Relaxed structures: TiPt3Al5

A uniaxial stress strained TiPt3Al5 along [100]. Positive strain is tensile. Indices refer to the conventional cell of the ordered crystal (Imm2). On the cubic axes of the simpler crystal in which Al and Ti aren't told apart, [100] is of the type <110>. The atoms and the rest of the lattice relaxed, so that the only stress is the imposed one.

TiPt3Al5 (Imm2), relaxed in PBEsol (VASP):
{"group": "Imm2", "cell": {"a": 4.21, "b": 12.475, "c": 5.934}, "sites": [["Al", "2b", 0, 0.5, 0.2522], ["Al", "4d", 0, 0.1654, 0.7477], ["Al", "4d", 0, 0.1681, 0.2534], ["Pt", "2a", 0, 0, 0.0023], ["Pt", "4d", 0, 0.3335, 0.9985], ["Ti", "2b", 0, 0.5, 0.7464]]}

TiPt3Al5 (Imm2), +1% uniaxial strain along [100], relaxed in r2SCAN (VASP):
{"group": "Imm2", "cell": {"a": 4.26, "b": 12.465, "c": 5.931}, "sites": [["Al", "2b", 0, 0.5, 0.2534], ["Al", "4d", 0, 0.1651, 0.7459], ["Al", "4d", 0, 0.1684, 0.2553], ["Pt", "2a", 0, 0, 0.002], ["Pt", "4d", 0, 0.3332, 0.9984], ["Ti", "2b", 0, 0.5, 0.7454]]}

TiPt3Al5 (Imm2), +1% uniaxial strain along [100], relaxed in PBEsol (VASP):
{"group": "Imm2", "cell": {"a": 4.252, "b": 12.426, "c": 5.918}, "sites": [["Al", "2b", 0, 0.5, 0.254], ["Al", "4d", 0, 0.1652, 0.7456], ["Al", "4d", 0, 0.1678, 0.2552], ["Pt", "2a", 0, 0, 0.0025], ["Pt", "4d", 0, 0.3333, 0.9982], ["Ti", "2b", 0, 0.5, 0.7455]]}

TiPt3Al5 (Imm2), +2% uniaxial strain along [100], relaxed in r2SCAN (VASP):
{"group": "Imm2", "cell": {"a": 4.302, "b": 12.418, "c": 5.917}, "sites": [["Al", "2b", 0, 0.5, 0.745], ["Al", "4d", 0, 0.1649, 0.256], ["Al", "4d", 0, 0.1681, 0.743], ["Pt", "2a", 0, 0, 0.9978], ["Pt", "4d", 0, 0.333, 0.002], ["Ti", "2b", 0, 0.5, 0.2552]]}

TiPt3Al5 (Imm2), +2% uniaxial strain along [100], relaxed in PBEsol (VASP):
{"group": "Imm2", "cell": {"a": 4.294, "b": 12.377, "c": 5.905}, "sites": [["Al", "2b", 0, 0.5, 0.2557], ["Al", "4d", 0, 0.165, 0.7437], ["Al", "4d", 0, 0.1675, 0.2569], ["Pt", "2a", 0, 0, 0.0026], ["Pt", "4d", 0, 0.3332, 0.9978], ["Ti", "2b", 0, 0.5, 0.7448]]}

TiPt3Al5 (Imm2), +3% uniaxial strain along [100], relaxed in r2SCAN (VASP):
{"group": "Imm2", "cell": {"a": 4.345, "b": 12.373, "c": 5.905}, "sites": [["Al", "2b", 0, 0.5, 0.2563], ["Al", "4d", 0, 0.1647, 0.7424], ["Al", "4d", 0, 0.1678, 0.2584], ["Pt", "2a", 0, 0, 0.0025], ["Pt", "4d", 0, 0.3328, 0.9977], ["Ti", "2b", 0, 0.5, 0.7441]]}

TiPt3Al5 (Imm2), +3% uniaxial strain along [100], relaxed in PBEsol (VASP):
{"group": "Imm2", "cell": {"a": 4.336, "b": 12.331, "c": 5.894}, "sites": [["Al", "2b", 0, 0.5, 0.2572], ["Al", "4d", 0, 0.1649, 0.742], ["Al", "4d", 0, 0.1673, 0.2584], ["Pt", "2a", 0, 0, 0.0028], ["Pt", "4d", 0, 0.333, 0.9975], ["Ti", "2b", 0, 0.5, 0.7441]]}

TiPt3Al5 (Imm2), +3% uniaxial strain along [100], other dimensions held, relaxed in r2SCAN (VASP):
{"group": "Imm2", "cell": {"a": 4.345, "b": 12.509, "c": 5.949}, "sites": [["Al", "2b", 0, 0.5, 0.7449], ["Al", "4d", 0, 0.1649, 0.256], ["Al", "4d", 0, 0.1679, 0.743], ["Pt", "2a", 0, 0, 0.9974], ["Pt", "4d", 0, 0.3331, 0.0022], ["Ti", "2b", 0, 0.5, 0.2554]]}

TiPt3Al5 (Imm2), +3% uniaxial strain along [100], other dimensions held, relaxed in PBEsol (VASP):
{"group": "Imm2", "cell": {"a": 4.336, "b": 12.475, "c": 5.934}, "sites": [["Al", "2b", 0, 0.5, 0.7442], ["Al", "4d", 0, 0.165, 0.2561], ["Al", "4d", 0, 0.1674, 0.7432], ["Pt", "2a", 0, 0, 0.9971], ["Pt", "4d", 0, 0.3334, 0.0024], ["Ti", "2b", 0, 0.5, 0.2553]]}
